Relaxed structures: Ba2Ag3In6

One point defect at a time was put into Ba2Ag3In6: In vacancy (4-fold site); In-on-Ba antisite. The perfect cell has 33 atoms. Its lattice was held, and the atoms relaxed.

Ba2Ag3In6 (P31m), relaxed in r2SCAN:
{"group": "P31m", "cell": {"a": 8.677, "c": 4.696}, "sites": [["Ag", "3c", 0, 0.6325, 0.4996], ["Ba", "2b", "1/3", "2/3", 0.0004], ["In", "3c", 0, 0.3046, 0.5006], ["In", "3c", 0, 0.8031, 0.9996]]}

Ba2Ag3In6 (P31m), relaxed in PBEsol:
{"group": "P31m", "cell": {"a": 8.568, "c": 4.648}, "sites": [["Ag", "3c", 0, 0.3695, 0.5006], ["Ba", "2b", "1/3", "2/3", 0.9994], ["In", "3c", 0, 0.1982, 0.0005], ["In", "3c", 0, 0.696, 0.4993]]}

Ba2Ag3In6 (P31m), relaxed in r2SCAN+SOC:
{"group": "P31m", "cell": {"a": 8.672, "c": 4.693}, "sites": [["Ag", "3c", 0, 0.6326, 0.4996], ["Ba", "2b", "1/3", "2/3", 0.0004], ["In", "3c", 0, 0.3047, 0.5005], ["In", "3c", 0, 0.8033, 0.9996]]}

A neutral In vacancy (4-fold site) in Ba2Ag3In6 (P31m), 33-atom cell, relaxed in r2SCAN:
32
Lattice="4.3386 -7.5147 -4.6957 -8.6773 0 -4.6957 4.3386 7.5147 -4.6957" pbc="T T T"
Ag -1.582 -2.726 -11.814
Ag -1.582 2.726 -11.814
Ag 3.141 0 -11.708
Ba -0.139 -5.087 -9.378
In -0.884 -1.498 -9.378
In -0.884 1.498 -9.378
Ba -0.139 5.087 -9.378
In 1.656 0 -9.321
Ag -5.573 0 -7.064
In 6.094 0 -7.071
In -3.023 -5.243 -6.988
Ag 2.741 -4.779 -6.991
Ag -1.631 -2.767 -7.025
In 1.3 -2.327 -7.046
In -2.689 0 -7.006
Ag 3.217 0 -7.045
In 1.3 2.327 -7.046
Ag -1.631 2.767 -7.025
Ag 2.741 4.779 -6.991
In -3.023 5.243 -6.988
In 1.646 0 -4.768
In 3.832 -6.09 -4.711
Ba 0.019 -5.037 -4.711
Ba 4.33 -2.512 -4.696
In -0.906 -1.493 -4.69
In -0.906 1.493 -4.69
Ba 4.33 2.512 -4.696
Ba 0.019 5.037 -4.711
In 3.832 6.09 -4.711
In 1.317 -2.306 -2.4
In -2.606 0 -2.361
In 1.317 2.306 -2.4

A neutral In vacancy (4-fold site) in Ba2Ag3In6 (P31m), 33-atom cell, relaxed in PBEsol:
32
Lattice="4.2842 -7.4204 -4.6477 -8.5683 0 -4.6477 4.2842 7.4204 -4.6477" pbc="T T T"
Ag -1.57 -2.711 -11.693
Ag -1.57 2.711 -11.693
Ag 3.114 0 -11.611
Ba -0.131 -5.024 -9.282
In -0.879 -1.488 -9.288
In -0.879 1.488 -9.288
Ba -0.131 5.024 -9.282
In 1.653 0 -9.239
Ag -1.617 -2.745 -6.956
In 1.282 -2.29 -6.977
Ag -5.495 0 -6.969
Ag 3.192 0 -6.975
In 6.022 0 -7.013
In 1.282 2.29 -6.977
Ag -1.617 2.745 -6.956
In -2.982 -5.185 -6.924
Ag 2.699 -4.706 -6.915
In -2.656 0 -6.938
Ag 2.699 4.706 -6.915
In -2.982 5.185 -6.924
In 3.775 -6.003 -4.66
Ba 0.018 -4.967 -4.661
In 1.641 0 -4.712
Ba 0.018 4.967 -4.661
In 3.775 6.003 -4.66
Ba 4.275 -2.474 -4.648
In -0.9 -1.483 -4.639
In -0.9 1.483 -4.639
Ba 4.275 2.474 -4.648
In 1.302 -2.267 -2.366
In 1.302 2.267 -2.366
In -2.58 0 -2.319

A neutral In-on-Ba antisite in Ba2Ag3In6 (P31m), 33-atom cell, relaxed in r2SCAN:
{"group": "R3", "cell": {"a": 15.029, "c": 14.087}, "sites": [["Ag", "9b", 0.2036, 0.0869, 0.1631], ["Ag", "9b", 0.2085, 0.4573, 0.497], ["Ag", "9b", 0.2099, 0.087, 0.5002], ["Ba", "3a", 0, 0, 0.3366], ["Ba", "3a", 0, 0, 0.6685], ["Ba", "9b", 0.0002, 0.3303, 0.9984], ["In", "3a", 0, 0, 0.048], ["In", "9b", 0.0972, 0.5633, 0.4955], ["In", "9b", 0.0981, 0.5619, 0.8345], ["In", "9b", 0.0992, 0.5647, 0.1669], ["In", "9b", 0.1296, 0.727, 0.333], ["In", "9b", 0.1319, 0.7296, 0.9986], ["In", "9b", 0.1354, 0.7225, 0.6619]]}

A neutral In-on-Ba antisite in Ba2Ag3In6 (P31m), 33-atom cell, relaxed in PBEsol:
{"group": "R3", "cell": {"a": 14.841, "c": 13.943}, "sites": [["Ag", "9b", 0.2026, 0.0852, 0.1634], ["Ag", "9b", 0.2071, 0.0833, 0.8334], ["Ag", "9b", 0.2095, 0.0862, 0.5011], ["Ba", "3a", 0, 0, 0.3345], ["Ba", "3a", 0, 0, 0.6689], ["Ba", "9b", 0.0004, 0.3311, 0.9997], ["In", "3a", 0, 0, 0.0153], ["In", "9b", 0.097, 0.5632, 0.4972], ["In", "9b", 0.0989, 0.5645, 0.1679], ["In", "9b", 0.0989, 0.5627, 0.8334], ["In", "9b", 0.1316, 0.7293, 0.3348], ["In", "9b", 0.1333, 0.7298, 0.9991], ["In", "9b", 0.1342, 0.724, 0.6639]]}

A neutral In-on-Ba antisite in Ba2Ag3In6 (P31m), 33-atom cell, relaxed in r2SCAN+SOC:
{"group": "R3", "cell": {"a": 15.021, "c": 14.079}, "sites": [["Ag", "9b", 0.2037, 0.0869, 0.4965], ["Ag", "9b", 0.2086, 0.4572, 0.8303], ["Ag", "9b", 0.21, 0.0871, 0.8335], ["Ba", "3a", 0, 0, 0.0019], ["Ba", "3a", 0, 0, 0.6698], ["Ba", "9b", 0.0001, 0.3304, 0.3317], ["In", "3a", 0, 0, 0.3814], ["In", "9b", 0.0973, 0.5632, 0.8289], ["In", "9b", 0.0981, 0.5619, 0.1678], ["In", "9b", 0.0993, 0.5646, 0.5002], ["In", "9b", 0.1294, 0.7267, 0.6663], ["In", "9b", 0.1318, 0.7296, 0.3319], ["In", "9b", 0.1354, 0.7224, 0.9952]]}
